Relaxed structures: TiMoS4

In TiMoS4, one S atom in 16 (next to 3 Ti) was replaced by As or Se. All runs used one cell of 24 atoms, in which the atoms and the lattice relaxed.

As substituting for S (next to 3 Ti) in TiMoS4 (P-6m2), 1 in 16, relaxed in PBE+D3(BJ) (VASP):
{"group": "P3m1", "cell": {"a": 6.4, "c": 12.004}, "sites": [["As", "1a", 0, 0, 0.1499], ["Mo", "1a", 0, 0, 0.5011], ["Mo", "3d", 0.5001, 0.0002, 0.5009], ["S", "1a", 0, 0, 0.8703], ["S", "1c", "2/3", "1/3", 0.3718], ["S", "1c", "2/3", "1/3", 0.6295], ["S", "3d", 0.0002, 0.5001, 0.1274], ["S", "3d", 0.1664, 0.3327, 0.3722], ["S", "3d", 0.1666, 0.3333, 0.6298], ["S", "3d", 0.5012, 0.0024, 0.8692], ["Ti", "1c", "2/3", "1/3", 0.0052], ["Ti", "3d", 0.1683, 0.3365, 0.9914]]}

Se substituting for S (next to 3 Ti) in TiMoS4 (P-6m2), 1 in 16, relaxed in PBE+D3(BJ) (VASP):
{"group": "P3m1", "cell": {"a": 6.447, "c": 11.935}, "sites": [["Mo", "1a", 0, 0, 0.5009], ["Mo", "3d", 0.5001, 0.0001, 0.5012], ["S", "1a", 0, 0, 0.8716], ["S", "1c", "2/3", "1/3", 0.372], ["S", "1c", "2/3", "1/3", 0.63], ["S", "3d", 0.0019, 0.501, 0.126], ["S", "3d", 0.1665, 0.333, 0.63], ["S", "3d", 0.167, 0.334, 0.3723], ["S", "3d", 0.5012, 0.0024, 0.8701], ["Se", "1a", 0, 0, 0.1382], ["Ti", "1c", "2/3", "1/3", 0.0036], ["Ti", "3d", 0.168, 0.3361, 0.9948]]}
